Relaxed structures: WMoTe4

In WMoTe4, every Mo atom was replaced by V, Zr, Ta or Re. Each began in the structure of WMoTe4, and the atoms and the lattice relaxed within its symmetry.

WVTe4 (R3m), spin-polarized, relaxed in rVV10 (our DFT code):
{"group": "R3m", "cell": {"a": 3.628, "c": 42.135}, "sites": [["Te", "3a", 0, 0, 0.1237], ["Te", "3a", 0, 0, 0.2099], ["Te", "3a", 0, 0, 0.6246], ["Te", "3a", 0, 0, 0.7082], ["V", "3a", 0, 0, 0.9996], ["W", "3a", 0, 0, 0.5001]]}

WZrTe4 (R3m), relaxed in rVV10 (our DFT code):
{"group": "R3m", "cell": {"a": 3.779, "c": 41.899}, "sites": [["Te", "3a", 0, 0, 0.1249], ["Te", "3a", 0, 0, 0.2089], ["Te", "3a", 0, 0, 0.6202], ["Te", "3a", 0, 0, 0.7124], ["W", "3a", 0, 0, 0.5002], ["Zr", "3a", 0, 0, 0.9995]]}

WTaTe4 (R3m), relaxed in rVV10 (our DFT code):
{"group": "R3m", "cell": {"a": 3.674, "c": 42.168}, "sites": [["Ta", "3a", 0, 0, 0.0004], ["Te", "3a", 0, 0, 0.2894], ["Te", "3a", 0, 0, 0.3778], ["Te", "3a", 0, 0, 0.7906], ["Te", "3a", 0, 0, 0.8759], ["W", "3a", 0, 0, 0.4999]]}

WReTe4 (R3m), unstable to distortion according to a learned potential, relaxed in rVV10 (our DFT code):
{"group": "R3m", "cell": {"a": 3.686, "c": 41.385}, "sites": [["Re", "3a", 0, 0, 0.0002], ["Te", "3a", 0, 0, 0.2925], ["Te", "3a", 0, 0, 0.3746], ["Te", "3a", 0, 0, 0.79], ["Te", "3a", 0, 0, 0.8767], ["W", "3a", 0, 0, 0.5]]}

WReTe4 (R3m), unstable to distortion according to a learned potential, relaxed in LDA (VASP):
{"group": "R3m", "cell": {"a": 3.56, "c": 40.343}, "sites": [["Re", "3a", 0, 0, 0.9997], ["Te", "3a", 0, 0, 0.1228], ["Te", "3a", 0, 0, 0.2106], ["Te", "3a", 0, 0, 0.6246], ["Te", "3a", 0, 0, 0.7083], ["W", "3a", 0, 0, 0.5]]}

WVTe4 (R3m), held on the lattice of WMoTe4, spin-polarized, relaxed in r2SCAN+rVV10 (our DFT code) (doubtful):
{"group": "R3m", "cell": {"a": 3.544, "c": 42.795}, "sites": [["Te", "3a", 0, 0, 0.1249], ["Te", "3a", 0, 0, 0.2089], ["Te", "3a", 0, 0, 0.6253], ["Te", "3a", 0, 0, 0.7071], ["V", "3a", 0, 0, 0.9995], ["W", "3a", 0, 0, 0.5002]]}

WVTe4 (R3m), held on the lattice of WMoTe4, spin-polarized, relaxed in rVV10 (our DFT code):
{"group": "R3m", "cell": {"a": 3.603, "c": 42.748}, "sites": [["Te", "3a", 0, 0, 0.2922], ["Te", "3a", 0, 0, 0.3751], ["Te", "3a", 0, 0, 0.7904], ["Te", "3a", 0, 0, 0.876], ["V", "3a", 0, 0, 0.0004], ["W", "3a", 0, 0, 0.4999]]}
